Relaxed structures: BAsO4

A uniaxial stress strained BAsO4 along [110]. Positive strain is tensile. The atoms and the rest of the lattice relaxed, so that the only stress is the imposed one.

BAsO4 (I-4), +1% uniaxial strain along [110], relaxed in PBE (VASP):
{"group": "C2", "cell": {"a": 6.491, "b": 6.844, "c": 4.612, "beta": 134.73}, "sites": [["As", "2b", 0, 0.2504, 0.5], ["B", "2a", 0, 0.0002, 0], ["O", "4c", 0.1531, 0.1167, 0.3751], ["O", "4c", 0.2237, 0.883, 0.0702]]}

BAsO4 (I-4), +2% uniaxial strain along [110], relaxed in PBE (VASP):
{"group": "C2", "cell": {"a": 6.494, "b": 6.815, "c": 4.636, "beta": 134.46}, "sites": [["As", "2b", 0, 0.2509, 0.5], ["B", "2a", 0, 0.0004, 0], ["O", "4c", 0.1511, 0.1167, 0.3723], ["O", "4c", 0.2245, 0.8826, 0.0726]]}

BAsO4 (I-4), +3% uniaxial strain along [110], relaxed in PBE (VASP):
{"group": "C2", "cell": {"a": 6.497, "b": 6.786, "c": 4.66, "beta": 134.19}, "sites": [["As", "2b", 0, 0.2513, 0.5], ["B", "2a", 0, 0.0006, 0], ["O", "4c", 0.1492, 0.1167, 0.3697], ["O", "4c", 0.2254, 0.8823, 0.075]]}

BAsO4 (I-4), +3% uniaxial strain along [110], other dimensions held, relaxed in PBE (VASP):
{"group": "C2", "cell": {"a": 6.488, "b": 6.873, "c": 4.657, "beta": 134.15}, "sites": [["As", "2b", 0, 0.2513, 0.5], ["B", "2a", 0, 0.0006, 0], ["O", "4c", 0.1473, 0.1163, 0.3683], ["O", "4c", 0.2262, 0.8827, 0.0776]]}
